Relaxed structures: GaAl5N6

In GaAl5N6, one Al atom in 10 (site 2 of 5) was replaced by Ge or Sn. All runs used one cell of 24 atoms, in which the atoms and the lattice relaxed.

Ge substituting for Al (site 2 of 5) in GaAl5N6 (Cm), 1 in 10, relaxed in PBE (VASP):
24
Lattice="-0.0015 -3.1657 5.112 -0.0012 -3.1682 -5.1135 8.2177 1.587 0.0002" pbc="T T T"
N 1.767 -3.153 -3.194
N 4.608 -1.585 -3.204
Ga 3.643 -3.166 -2.55
Al 6.39 -1.579 -2.555
Al 0.918 -1.58 -2.528
N 1.014 -4.743 -0.681
N 3.668 -3.158 -0.562
N 0.918 -1.584 -0.598
N 6.354 -1.513 -0.643
N 3.63 -0.008 -0.561
Al 4.542 -4.766 0.002
Al 1.844 -3.16 -0.003
Ge 7.31 -3.167 0.002
Al 4.557 -1.567 0.005
Al 1.825 -0.002 0.002
Al 7.304 0.001 -0.003
N 1.775 -3.177 1.914
N 4.608 -1.578 1.91
N 7.297 0.002 1.944
N 7.313 -3.162 2.037
Al 0.913 -1.582 2.518
Ga 3.652 -3.163 2.567
Al 6.389 -1.583 2.561
N 6.342 -1.657 4.47

Sn substituting for Al (site 2 of 5) in GaAl5N6 (Cm), 1 in 10, relaxed in PBE (VASP):
24
Lattice="-0.0249 -3.1706 5.1645 0.0176 -3.1797 -5.1701 8.2843 1.5971 -0.0323" pbc="T T T"
N 1.788 -3.135 -3.279
N 4.642 -1.589 -3.257
Ga 3.664 -3.171 -2.59
Al 6.421 -1.594 -2.576
Al 0.929 -1.582 -2.543
N 1.187 -4.742 -0.822
N 6.367 -1.504 -0.665
N 3.71 -3.152 -0.589
N 0.931 -1.582 -0.605
N 3.672 -0.018 -0.59
Al 4.545 -4.777 -0.008
Al 1.887 -3.162 -0.036
Sn 7.454 -3.198 0.018
Al 4.583 -1.569 0
Al 1.865 0.008 -0.032
Al 7.353 0.008 -0.043
N 1.773 -3.2 1.887
N 4.613 -1.576 1.912
N 7.337 0.009 1.941
N 7.321 -3.16 2.197
Al 0.934 -1.578 2.473
Ga 3.652 -3.169 2.578
Al 6.391 -1.567 2.588
N 6.3 -1.685 4.488
